Ni6In2Sn4BiSb (P1)

This crystal was derived from Ni3AuSn2Sb (Cm; itself made from Ni3Sn4 by substitution) by replacing 50% of the Sb by Bi in an ordered pattern, then replacing Au by In.

Method
Structure relaxed by r2SCAN in our DFT code. Also run on that structure: the hybrid HSE06 (our DFT code). Relaxed separately: PBEsol (our DFT code) and the machine-learned potential PET-OMat-S.

Computing times, on virtual CPUs of a shared AMD EPYC server
Method | k-points | One run
r2SCAN (our DFT code) | 6×5×5 | 2.7 min on 2 CPUs
r2SCAN (VASP) | 6×5×5 | not given
PBEsol (our DFT code) | 6×5×5 | 4.5 min on 1 CPU
r2SCAN (our DFT code, second run) | 6×5×5 | 2.2 min on 2 CPUs
HSE06 (our DFT code) | 6×5×5 | 1.9 min on 12 CPUs
PET-OMat-S | n/a | under 1 s on 1 CPU
PBEsol+DMFT (w2dynamics) | 6×6×6 | not given
One run is the wall time to compute the 14-atom cell from scratch, at fixed geometry with those k-points, plus any analysis of its bands, orbitals and charges, which differs between methods. DMFT's k-points and times are for primitive cells, which can have fewer atoms, and one run covers its bands and all the iterations of its loop.

The properties listed below are for a state with no moment on Ni. HSE06 tends to make a metal's bands too wide and its moments too large, so a GGA is often nearer to measurement. The density of states is a broadened average over interpolated bands, and can be 20% or more from the value at the Fermi level itself.

Properties
Method | Formation energy (eV/atom) | Volume per atom (Å³) | Bulk modulus (GPa) | Density of states within 0.4 eV of E_F (states/eV per atom)
r2SCAN | −0.144 | 18.09 | n/a | 0.44
HSE06 | n/a | n/a | n/a | 0.34
PBEsol | −0.220 | 17.79 | n/a | 0.46
PET-OMat-S | −0.180 | 18.56 | 93 | n/a

It has no band gap in r2SCAN. It has none in HSE06 either. Dynamical mean-field theory (PBEsol+DMFT in w2dynamics; U = 8.5 eV and J = 0.93 eV on Ni d; a static U of 2 eV on Sb p) describes the paramagnet at 600 K. Such results depend on U and J, and some true Mott insulators stay metals. The paramagnet is a Fermi liquid. It has a mass enhancement of 1.2 and no large unscreened d moment.

Stability
At 0 K, PET-OMat-S finds no imaginary vibration at the zone centre.

Structure
The crystal is triclinic (P1). Its primitive cell in extended XYZ format, in Å:
14
Lattice="-2.0404 6.1004 0.122 -4.0855 -1.589 5.0531 4.0818 -1.5871 5.051" pbc="T T T"
Ni 1.992 4.499 5.183
Ni -1.994 4.482 5.19
Ni -2.029 0.919 8.443
Ni -2.053 2.466 3.386
Ni -0.035 2.122 1.74
Ni 0.031 0.542 6.795
Sn -0.006 4.043 3.621
Sn -4.078 4.132 3.588
Sn -2.034 2.071 6.036
Sn 2.03 2.091 6.025
Bi -2.043 -1.241 6.711
Sb 2.039 -1.175 6.7
In -0.006 0.799 4.139
In 0.003 -0.766 9.198